GeTl2Se2O8 (R-3m)

This crystal was built from PbTl2Se2O8 (R-3m) by replacing Pb by Ge.

Method
Our DFT code relaxed the cell in r2SCAN, with our DFT code's soft PAW datasets, plane waves to 500 eV, Gaussian smearing of 0.02 eV. That geometry also served for the hybrid HSE06 (our DFT code). A copy was also relaxed with PBEsol (our DFT code) and the machine-learned potential SevenNet-l3i5.

Computing times, on virtual CPUs of a shared AMD EPYC server
Method | k-points | One run
r2SCAN (our DFT code) | 6×6×6 | 46 s on 1 CPU
PBEsol (our DFT code) | 6×6×6 | 64 s on 1 CPU
r2SCAN (our DFT code, second run) | 6×6×6 | 38 s on 1 CPU
HSE06 (our DFT code) | 3×3×3 | 54 s on 1 CPU
HSE06+BSE (VASP) | 5×5×5 | not given
SevenNet-l3i5 | n/a | under 1 s on 1 CPU
One run is the wall time to compute the 13-atom cell from scratch, at fixed geometry with those k-points, plus any analysis of its bands, orbitals and charges, which differs between methods. The time of a method with +BSE in its name includes its semilocal bands and screening, but not the run whose gap it borrows.

A machine-learned potential finds that this structure, once disturbed, distorts and gains at least 43 meV per atom. Spin-orbit coupling is left out of the properties listed below, though the crystal holds Tl.

Properties
Property | Method and value
Band gap (eV) | r2SCAN gives 3.43, HSE06 gives 4.38, PBEsol gives 2.68
Formation energy (eV/atom) | r2SCAN gives −0.816, PBEsol gives −0.794, SevenNet-l3i5 gives −0.761
Volume per atom (Å³) | r2SCAN gives 15.77, PBEsol gives 15.49, SevenNet-l3i5 gives 17.32
Bulk modulus (GPa) | PBEsol gives 34
Harmonic-mean electron mass (m_e) | r2SCAN gives 0.608, PBEsol gives 0.573
Harmonic-mean hole mass (m_e) | r2SCAN gives 2.26, PBEsol gives 2.38
Mean electronic permittivity | r2SCAN gives 4.13, PBEsol gives 4.55

In r2SCAN the gap is indirect; the valence edge is mainly O p. Excitons were added by the Bethe-Salpeter equation (HSE06+BSE, in VASP), on PBEsol bands moved rigidly to the gap of HSE06. In tests, such excitons' binding energies lay up to 35% above those of published calculations. The ions are held still. In a polar crystal their screening weakens the real binding, at times severalfold if it is well under 1 eV. The equation's k-mesh and limited bands can put its refractive index 5% off, or 10% near the absorption edge. HSE06's gap is often 1 to 3 eV too narrow in a wide-gap crystal, and about 1 eV in a thin film, which puts the excitons too low by as much, and an index up to 15% too high. In HSE06+BSE, the lowest direct exciton's binding energy is 0.68 eV, the lowest bright exciton's energy is 4.11 eV and the mean refractive index at 589 nm is 2.25. The binding energy counts from the smallest direct gap, and that exciton is bright.

Stability
At 0 K, r2SCAN finds it unstable, with imaginary vibration at the zone centre (down to 90i cm⁻¹).

Structure
Trigonal, R-3m (No. 166, hexagonal axes), with a = 5.636 Å, c = 22.362 Å
O 6c (0, 0, 0.3148), 18h (0.1732, 0.3464, 0.0792)
Se 6c (0, 0, 0.3876)
Tl 6c (0, 0, 0.2026)
Ge 3a (0, 0, 0)

Ge has 6 O at 2.45 Å; Se has 4 O at 1.63 to 1.66 Å.